Relaxed structures: Cd3SSeTe

One point defect at a time was put into Cd3SSeTe: Te-on-S antisite; Se interstitial. The perfect cell has 24 atoms. Its lattice was held, and the atoms relaxed.

A neutral Te-on-S antisite in Cd3SSeTe (P3m1), 24-atom cell, relaxed in PBE (VASP):
{"group": "P3m1", "cell": {"a": 8.833, "c": 10.853}, "sites": [["Cd", "1a", 0, 0, 0.5045], ["Cd", "1b", "1/3", "2/3", 0.8359], ["Cd", "1c", "2/3", "1/3", 0.1751], ["Cd", "3d", 0.1763, 0.3526, 0.1685], ["Cd", "3d", 0.3352, 0.1676, 0.8497], ["Cd", "3d", 0.5004, 0.0008, 0.475], ["S", "3d", 0.5006, 0.0013, 0.24], ["Se", "1c", "2/3", "1/3", 0.9306], ["Se", "3d", 0.1688, 0.3377, 0.9221], ["Te", "1a", 0, 0, 0.2461], ["Te", "1b", "1/3", "2/3", 0.576], ["Te", "3d", 0.3418, 0.1709, 0.5886]]}

A neutral Se interstitial in Cd3SSeTe (P3m1), 24-atom cell, relaxed in PBE (VASP):
25
Lattice="4.4166 -7.6498 0 -8.8333 0 0 0 0 -10.8531" pbc="T T T"
Se -0.016 -5.055 -10.112
Se -2.222 -1.254 -10.113
Se -6.542 -1.249 -9.967
Se -4.393 -4.928 -9.865
Cd 2.208 -6.324 -9.355
Cd 0.022 -2.495 -9.287
Cd -2.195 -6.327 -9.181
Cd -4.347 -2.41 -8.976
Te 2.139 -6.448 -6.529
Te 0.119 -2.819 -6.453
Te -2.22 -6.379 -6.345
Te -4.39 -2.528 -6.18
Cd -0.018 -0.212 -5.649
Cd -0.013 -7.598 -5.151
Cd -6.49 -4.029 -5.157
Cd -2.159 -3.827 -5.195
S 3.368 -7.437 -3.377
S -0.113 -7.627 -2.621
S -6.522 -3.929 -2.597
S -2.098 -3.823 -2.648
Cd 0.053 -5.137 -1.889
Cd -2.46 -1.387 -1.947
Cd -6.417 -1.506 -1.838
Cd -4.229 -4.841 -1.673
Se -4.064 -7.529 -1.601
